Relaxed structures: Ti3Ni

In Ti3Ni, every Ti atom was replaced by Sc, Zr or Ta. Each began in the structure of Ti3Ni, and the atoms and the lattice relaxed within its symmetry.

Ti3Ni (Pm-3n), relaxed in PBEsol (GPAW):
{"group": "Pm-3n", "cell": {"a": 4.872}, "sites": [["Ni", "2a", 0, 0, 0], ["Ti", "6c", 0, 0.5, 0.25]]}

Ti3Ni (Pm-3n), relaxed in OFR2 (VASP):
{"group": "Pm-3n", "cell": {"a": 4.893}, "sites": [["Ni", "2a", 0, 0, 0], ["Ti", "6c", 0, 0.5, 0.25]]}

Zr3Ni (Pm-3n), unstable to distortion according to a learned potential, relaxed in r2SCAN (our DFT code):
{"group": "Pm-3n", "cell": {"a": 5.382}, "sites": [["Ni", "2a", 0, 0, 0], ["Zr", "6c", 0, 0.5, 0.25]]}

Zr3Ni (Pm-3n), unstable to distortion according to a learned potential, relaxed in OFR2 (VASP):
{"group": "Pm-3n", "cell": {"a": 5.347}, "sites": [["Ni", "2a", 0, 0, 0], ["Zr", "6c", 0, 0.5, 0.25]]}

Ta3Ni (Pm-3n), relaxed in PBEsol (GPAW):
{"group": "Pm-3n", "cell": {"a": 5.043}, "sites": [["Ni", "2a", 0, 0, 0], ["Ta", "6c", 0, 0.5, 0.25]]}
